Computed properties of Sn2Hg6Se5Te3 (Pm)

This crystal was derived from Sn2Ge6Se5Te3 (Pm; itself made from GeSe by substitution) by replacing Ge by Hg.

rVV10: plane-wave DFT, gave the structure

Computing times, on virtual CPUs of a shared Intel Xeon (Granite Rapids) server
Method | k-points | One run
rVV10 | 3×7×3 | 2.3 min on 4 CPUs
One run is the wall time to compute the 16-atom cell from scratch, at fixed geometry with those k-points, plus any analysis of its bands, orbitals and charges, which differs between methods.

An atom moved by 1.1 Å as the cell relaxed, so its bonds may not be those that it was built with. The density of states is a broadened average over interpolated bands, and can be 20% or more from the value at the Fermi level itself. The geometry comes from the rVV10 functional, which tends to make lattice constants too large, by up to about 3%.

Formation energy (eV/atom): rVV10 gives −0.143
Volume per atom (Å³): rVV10 gives 27.55
Density of states within 0.4 eV of E_F (states/eV per atom): rVV10 gives 0.34

It has no band gap in rVV10.

The crystal is monoclinic (Pm). Its primitive cell in POSCAR format:
Sn2Hg6Se5Te3
1.0
8.5949 0 0.011
0 4.2836 0
0.0205 0 11.9734
Hg Se Sn Te
6 5 2 3
Direct
0.1169 0.5 0.1328
0.3666 0 0.38
0.6397 0.5 0.1218
0.8649 0 0.8757
0.8809 0 0.3768
0.6287 0.5 0.6272
0.8867 0 0.6315
0.6238 0.5 0.8569
0.8716 0 0.1184
0.3596 0 0.6247
0.1202 0.5 0.3793
0.3844 0 0.8653
0.1189 0.5 0.6199
0.1264 0.5 0.8762
0.3841 0 0.1251
0.6266 0.5 0.3885